Relaxed structures: InGaAlSb3

Biaxial strain was applied to InGaAlSb3 in the (100) plane. Positive strain is tensile. Indices refer to the conventional cell of the ordered crystal (Imm2). On the tetragonal axes of the simpler crystal in which Al and Ga aren't told apart, (100) is of the type {100}. The atoms and the rest of the lattice relaxed, so that the only stress is the imposed one.

InGaAlSb3 (Imm2), -2% biaxial strain in the (100) plane, relaxed in PBEsol:
{"group": "Imm2", "cell": {"a": 4.353, "b": 4.498, "c": 18.324}, "sites": [["Al", "2a", 0, 0, 0.3378], ["Ga", "2a", 0, 0, 0.9976], ["In", "2a", 0, 0, 0.6674], ["Sb", "2b", 0, 0.5, 0.0746], ["Sb", "2b", 0, 0.5, 0.4162], ["Sb", "2b", 0, 0.5, 0.7565]]}

InGaAlSb3 (Imm2), -1% biaxial strain in the (100) plane, relaxed in PBEsol:
{"group": "Imm2", "cell": {"a": 4.397, "b": 4.465, "c": 18.511}, "sites": [["Al", "2a", 0, 0, 0.3372], ["Ga", "2a", 0, 0, 0.9971], ["In", "2a", 0, 0, 0.6668], ["Sb", "2b", 0, 0.5, 0.0752], ["Sb", "2b", 0, 0.5, 0.4167], ["Sb", "2b", 0, 0.5, 0.7569]]}

InGaAlSb3 (Imm2), +1% biaxial strain in the (100) plane, relaxed in PBEsol:
{"group": "Imm2", "cell": {"a": 4.407, "b": 4.486, "c": 18.885}, "sites": [["Al", "2a", 0, 0, 0.6637], ["Ga", "2a", 0, 0, 0.0035], ["In", "2a", 0, 0, 0.3342], ["Sb", "2b", 0, 0.5, 0.0825], ["Sb", "2b", 0, 0.5, 0.4237], ["Sb", "2b", 0, 0.5, 0.7424]]}

InGaAlSb3 (Imm2), +2% biaxial strain in the (100) plane, relaxed in PBEsol:
{"group": "Imm2", "cell": {"a": 4.383, "b": 4.53, "c": 19.072}, "sites": [["Al", "2a", 0, 0, 0.6641], ["Ga", "2a", 0, 0, 0.0039], ["In", "2a", 0, 0, 0.3347], ["Sb", "2b", 0, 0.5, 0.0821], ["Sb", "2b", 0, 0.5, 0.4233], ["Sb", "2b", 0, 0.5, 0.742]]}

InGaAlSb3 (Imm2), +2% biaxial strain in the (100) plane, other dimensions held, relaxed in PBEsol:
{"group": "Imm2", "cell": {"a": 4.434, "b": 4.53, "c": 19.072}, "sites": [["Al", "2a", 0, 0, 0.6638], ["Ga", "2a", 0, 0, 0.0036], ["In", "2a", 0, 0, 0.3343], ["Sb", "2b", 0, 0.5, 0.0824], ["Sb", "2b", 0, 0.5, 0.4235], ["Sb", "2b", 0, 0.5, 0.7423]]}
